Relaxed structures: In6N2P3As

In In6N2P3As, every In atom was replaced by Al or Ga. Each began in the structure of In6N2P3As, and the atoms and the lattice relaxed within its symmetry.

In6N2P3As (P3m1), relaxed in WC (GPAW):
{"group": "P3m1", "cell": {"a": 3.958, "c": 19.686}, "sites": [["As", "1b", "1/3", "2/3", 0.7959], ["In", "1b", "1/3", "2/3", 0.3478], ["In", "1b", "1/3", "2/3", 0.6627], ["In", "1b", "1/3", "2/3", 0.9912], ["In", "1c", "2/3", "1/3", 0.1695], ["In", "1c", "2/3", "1/3", 0.4839], ["In", "1c", "2/3", "1/3", 0.8546], ["N", "1b", "1/3", "2/3", 0.4578], ["N", "1c", "2/3", "1/3", 0.9638], ["P", "1b", "1/3", "2/3", 0.1205], ["P", "1c", "2/3", "1/3", 0.2981], ["P", "1c", "2/3", "1/3", 0.6142]]}

In6N2P3As (P3m1), relaxed in BEEF-vdW (VASP):
{"group": "P3m1", "cell": {"a": 4.043, "c": 20.063}, "sites": [["As", "1b", "1/3", "2/3", 0.796], ["In", "1b", "1/3", "2/3", 0.3468], ["In", "1b", "1/3", "2/3", 0.662], ["In", "1b", "1/3", "2/3", 0.9923], ["In", "1c", "2/3", "1/3", 0.1696], ["In", "1c", "2/3", "1/3", 0.4842], ["In", "1c", "2/3", "1/3", 0.8546], ["N", "1b", "1/3", "2/3", 0.4569], ["N", "1c", "2/3", "1/3", 0.9636], ["P", "1b", "1/3", "2/3", 0.1215], ["P", "1c", "2/3", "1/3", 0.2981], ["P", "1c", "2/3", "1/3", 0.6145]]}

In6N2P3As (P3m1), relaxed in r2SCAN+SOC (our DFT code):
{"group": "P3m1", "cell": {"a": 3.981, "c": 19.718}, "sites": [["As", "1b", "1/3", "2/3", 0.7965], ["In", "1b", "1/3", "2/3", 0.3476], ["In", "1b", "1/3", "2/3", 0.6632], ["In", "1b", "1/3", "2/3", 0.9908], ["In", "1c", "2/3", "1/3", 0.1692], ["In", "1c", "2/3", "1/3", 0.4846], ["In", "1c", "2/3", "1/3", 0.8536], ["N", "1b", "1/3", "2/3", 0.4578], ["N", "1c", "2/3", "1/3", 0.9631], ["P", "1b", "1/3", "2/3", 0.1204], ["P", "1c", "2/3", "1/3", 0.2982], ["P", "1c", "2/3", "1/3", 0.6149]]}

In6N2P3As (P3m1), relaxed in HSE06 (our DFT code):
{"group": "P3m1", "cell": {"a": 3.977, "c": 19.687}, "sites": [["As", "1b", "1/3", "2/3", 0.7967], ["In", "1b", "1/3", "2/3", 0.3477], ["In", "1b", "1/3", "2/3", 0.6633], ["In", "1b", "1/3", "2/3", 0.9907], ["In", "1c", "2/3", "1/3", 0.1691], ["In", "1c", "2/3", "1/3", 0.4848], ["In", "1c", "2/3", "1/3", 0.8535], ["N", "1b", "1/3", "2/3", 0.4577], ["N", "1c", "2/3", "1/3", 0.963], ["P", "1b", "1/3", "2/3", 0.1203], ["P", "1c", "2/3", "1/3", 0.2982], ["P", "1c", "2/3", "1/3", 0.6149]]}

Al6N2P3As (P3m1), relaxed in WC (GPAW):
{"group": "P3m1", "cell": {"a": 3.636, "c": 18.047}, "sites": [["Al", "1b", "1/3", "2/3", 0.3521], ["Al", "1b", "1/3", "2/3", 0.6628], ["Al", "1b", "1/3", "2/3", 0.9876], ["Al", "1c", "2/3", "1/3", 0.169], ["Al", "1c", "2/3", "1/3", 0.4813], ["Al", "1c", "2/3", "1/3", 0.8579], ["As", "1b", "1/3", "2/3", 0.7984], ["N", "1b", "1/3", "2/3", 0.4569], ["N", "1c", "2/3", "1/3", 0.9625], ["P", "1b", "1/3", "2/3", 0.1185], ["P", "1c", "2/3", "1/3", 0.3001], ["P", "1c", "2/3", "1/3", 0.6127]]}

Al6N2P3As (P3m1), relaxed in BEEF-vdW (VASP):
{"group": "P3m1", "cell": {"a": 3.667, "c": 18.121}, "sites": [["Al", "1b", "1/3", "2/3", 0.3514], ["Al", "1b", "1/3", "2/3", 0.6624], ["Al", "1b", "1/3", "2/3", 0.9883], ["Al", "1c", "2/3", "1/3", 0.1689], ["Al", "1c", "2/3", "1/3", 0.4818], ["Al", "1c", "2/3", "1/3", 0.8577], ["As", "1b", "1/3", "2/3", 0.7986], ["N", "1b", "1/3", "2/3", 0.4561], ["N", "1c", "2/3", "1/3", 0.9623], ["P", "1b", "1/3", "2/3", 0.1193], ["P", "1c", "2/3", "1/3", 0.3001], ["P", "1c", "2/3", "1/3", 0.6131]]}

Al6N2P3As (P3m1), relaxed in r2SCAN+SOC (our DFT code):
{"group": "P3m1", "cell": {"a": 3.642, "c": 17.982}, "sites": [["Al", "1b", "1/3", "2/3", 0.352], ["Al", "1b", "1/3", "2/3", 0.6636], ["Al", "1b", "1/3", "2/3", 0.9872], ["Al", "1c", "2/3", "1/3", 0.1686], ["Al", "1c", "2/3", "1/3", 0.4822], ["Al", "1c", "2/3", "1/3", 0.8569], ["As", "1b", "1/3", "2/3", 0.7991], ["N", "1b", "1/3", "2/3", 0.4566], ["N", "1c", "2/3", "1/3", 0.9615], ["P", "1b", "1/3", "2/3", 0.1185], ["P", "1c", "2/3", "1/3", 0.3002], ["P", "1c", "2/3", "1/3", 0.6137]]}

Al6N2P3As (P3m1), relaxed in revPBE0 (our DFT code):
{"group": "P3m1", "cell": {"a": 3.653, "c": 18.002}, "sites": [["Al", "1b", "1/3", "2/3", 0.3519], ["Al", "1b", "1/3", "2/3", 0.6637], ["Al", "1b", "1/3", "2/3", 0.9868], ["Al", "1c", "2/3", "1/3", 0.1684], ["Al", "1c", "2/3", "1/3", 0.4824], ["Al", "1c", "2/3", "1/3", 0.8568], ["As", "1b", "1/3", "2/3", 0.7994], ["N", "1b", "1/3", "2/3", 0.4566], ["N", "1c", "2/3", "1/3", 0.9616], ["P", "1b", "1/3", "2/3", 0.1184], ["P", "1c", "2/3", "1/3", 0.3002], ["P", "1c", "2/3", "1/3", 0.6138]]}

Al6N2P3As (P3m1), relaxed in HSE06 (our DFT code):
{"group": "P3m1", "cell": {"a": 3.637, "c": 17.977}, "sites": [["Al", "1b", "1/3", "2/3", 0.3521], ["Al", "1b", "1/3", "2/3", 0.6635], ["Al", "1b", "1/3", "2/3", 0.987], ["Al", "1c", "2/3", "1/3", 0.1686], ["Al", "1c", "2/3", "1/3", 0.482], ["Al", "1c", "2/3", "1/3", 0.8572], ["As", "1b", "1/3", "2/3", 0.7991], ["N", "1b", "1/3", "2/3", 0.4566], ["N", "1c", "2/3", "1/3", 0.9617], ["P", "1b", "1/3", "2/3", 0.1184], ["P", "1c", "2/3", "1/3", 0.3002], ["P", "1c", "2/3", "1/3", 0.6134]]}

Ga6N2P3As (P3m1), relaxed in HSE06 (our DFT code):
{"group": "P3m1", "cell": {"a": 3.668, "c": 18.156}, "sites": [["As", "1b", "1/3", "2/3", 0.7973], ["Ga", "1b", "1/3", "2/3", 0.3485], ["Ga", "1b", "1/3", "2/3", 0.663], ["Ga", "1b", "1/3", "2/3", 0.9905], ["Ga", "1c", "2/3", "1/3", 0.169], ["Ga", "1c", "2/3", "1/3", 0.4845], ["Ga", "1c", "2/3", "1/3", 0.8546], ["N", "1b", "1/3", "2/3", 0.4563], ["N", "1c", "2/3", "1/3", 0.9618], ["P", "1b", "1/3", "2/3", 0.1207], ["P", "1c", "2/3", "1/3", 0.2986], ["P", "1c", "2/3", "1/3", 0.6151]]}
